MgCd3HgO5 (Cm)

MgCd3HgO5 was derived from MgCd4O5 (I4/m) by replacing 25% of the Cd by Hg in an ordered pattern.

The geometry is from r2SCAN (VASP, 520 eV cutoff) under symmetry constraints. Values from PBEsol (VASP), the machine-learned potential MACE-MPA-0 and optPBE-vdW (VASP) follow a separate relaxation.

Computing times, on virtual CPUs of a shared Intel Xeon server
Method | k-points | One run
r2SCAN (VASP) | 8×8×8 | 4.3 min on 8 CPUs
PBEsol (VASP) | 8×8×8 | 4 min on 2 CPUs
optPBE-vdW (VASP) | 8×8×8 | 3.4 min on 8 CPUs
MACE-MPA-0 | n/a | under 1 s on 1 CPU
One run is the wall time to compute the 10-atom cell from scratch, at fixed geometry with those k-points, plus any analysis of its bands, orbitals and charges, which differs between methods.

optPBE-vdW is a nonlocal van der Waals functional whose exchange was fitted to molecular dimers. The density of states is a broadened average over interpolated bands, and can be 20% or more from the value at the Fermi level itself.

Method | Formation energy (eV/atom) | Volume per atom (Å³) | Bulk modulus (GPa) | Density of states within 0.4 eV of E_F (states/eV per atom)
r2SCAN | −1.359 | 12.77 | n/a | 0.11
PBEsol | −1.214 | 12.66 | n/a | 0.13
MACE-MPA-0 | −1.266 | 13.22 | 116 | n/a
optPBE-vdW | −1.316 | 13.32 | n/a | 0.15

It has no band gap in r2SCAN, and the states at the Fermi level are mainly O p.

At 0 K, MACE-MPA-0 finds it unstable, with imaginary vibration in a supercell of 80 atoms (down to 53i cm⁻¹).

data_MgCd3HgO5
_symmetry_space_group_name_H-M 'Cm'
_symmetry_Int_Tables_number 8
_cell_length_a 10.474
_cell_length_b 4.634
_cell_length_c 7.343
_cell_angle_alpha 90
_cell_angle_beta 134.22
_cell_angle_gamma 90
loop_
_atom_site_label
_atom_site_fract_x
_atom_site_fract_y
_atom_site_fract_z
O1 0.5044 0 0.9972
O2 0.7332 0 0.6529
O3 0.2706 0 0.3622
O4 0.0774 0 0.79
O5 0.9153 0 0.1972
Mg1 0.0018 0 0.9997
Hg1 0.4017 0 0.2008
Cd1 0.5988 0 0.7969
Cd2 0.203 0 0.6089
Cd3 0.7938 0 0.3942